Orthorhombic Sr4Er2Co6O13 from first principles

The starting structure is that of Ba4Pr2Cu6O13 (Fmmm), with Pr replaced by Er, Cu replaced by Co, and Ba replaced by Sr.

Method
VASP relaxed the atoms and the lattice in PBE+U, with PBE PAW potentials (O, Co, Sr_sv, Er_3), a 520 eV cutoff, Gaussian smearing of 0.05 eV, U = 3.32 eV on Co d and 4×4×4 k-points along the computed cell's own vectors. r2SCAN was run once at that geometry, with no U, from the same starting spins. The spins are collinear and spin–orbit coupling is left out, so no moment has an orbital part. An atom's moment is the part within a sphere round it, so the atoms' moments needn't add up to the cell's. In a test, such moments on V to Ni lay typically 0.2 to 0.4 μB from measured ordered moments. In a test, a search of spin orders like the one below ended with antiparallel spins for three in four known antiferromagnets, and with parallel ones for seven in eight ferromagnets.

Computing times, on virtual CPUs of a shared Intel Xeon server
Method | k-points | Work | Runs | Total CPU time
PBE+U (VASP) | 4×4×4 | 1 cell of 25 atoms, relaxed | 7 | 22 h
r2SCAN (VASP) | 4×4×4 | 1 cell of 25 atoms, fixed geometry | 1 | 3.8 h
A total includes any relaxation, mostly from another method's geometry, and further runs for band edges, spin states, other properties or references, whose cells and meshes can differ.

A machine-learned potential finds that the relaxed structure, once disturbed, distorts and gains about 16 meV per atom or more. The 4f electrons of Er are frozen in the core, as in Er³⁺, so no computed moment includes theirs. By Hund's rules the free ion has 9 μB, from spin and orbit together, and a crystal's field can lower that. The PBE+U formation energy is against the pure elements, each relaxed by the same method but with no U on Co. It includes the fitted corrections of Wang et al. (2021) that the Materials Project uses: −0.687 eV for each O and −1.638 eV for each Co. In a test on known compounds, such values lay typically 0.05 eV per atom from measured enthalpies, and over 0.18 in one case of ten. It doesn't show whether the crystal is stable against other compounds.

Structure
The crystal is orthorhombic (Fmmm). Its 25-atom cell in extended XYZ format, in Å:
25
Lattice="3.8307 4.0226 0 -3.8307 4.0226 0 3.8307 0 11.1439" pbc="T T T"
O 3.831 6.416 9.415
O 3.831 1.629 9.415
O 0 1.629 1.729
O 0 6.416 1.729
O 1.915 2.011 6.96
O 1.915 6.034 6.96
O 3.831 4.023 7.154
O 0 4.023 6.9
O 1.915 2.011 4.184
O 1.915 6.034 4.184
O 3.831 4.023 4.244
O 0 4.023 3.989
O 0 4.023 0
Co 3.831 6.025 7.304
Co 3.831 2.02 7.304
Co 0 2.02 3.84
Co 0 6.025 3.84
Co 0 2.12 0
Co 0 5.925 0
Sr 5.77 4.023 8.972
Sr 1.891 4.023 8.972
Sr -1.94 4.023 2.172
Sr 1.94 4.023 2.172
Er 1.915 0 5.572
Er 1.915 4.023 5.572

Spin moments in μB, without the 4f electrons of Er, in the same order of atoms:
PBE+U: −0.10 0.10 0.10 −0.10 0.00 0.00 0.00 0.00 0.00 0.00 0.00 0.00 0.00 2.56 −2.56 −2.56 2.56 2.47 −2.47 0.00 0.00 0.00 0.00 0.00 0.00
r2SCAN: 0.13 −0.13 −0.13 0.13 0.00 0.00 0.00 0.00 0.00 0.00 0.00 0.00 0.00 −2.46 2.46 2.46 −2.46 −2.40 2.40 0.00 0.00 0.00 0.00 0.00 0.00

Results
Property | Method and value
Net spin moment of the 25-atom cell, without the 4f electrons of Er | PBE+U gives 0.00 μB, r2SCAN gives 0.01 μB
Formation energy | PBE+U gives −2.351 eV/atom
Volume | PBE+U gives 13.74 Å³ per atom

In PBE+U the state given has antiparallel spins that cancel, and a gap at the computed k-points. Its spins started with sizes of 4 μB on Co. The crystal was first relaxed from a start with parallel spins, and two other patterns of signs were then tried at that geometry. The lower lay 95 meV per atom of Co below the first state, so it was relaxed in its turn and is the one given. The first had parallel spins, with a net moment of 17.84 μB for this cell. An order that wasn't tried may lie lower. The relaxation kept the symmetry of the atoms and their starting spins. Any distortions of under 0.02 Å were then averaged out.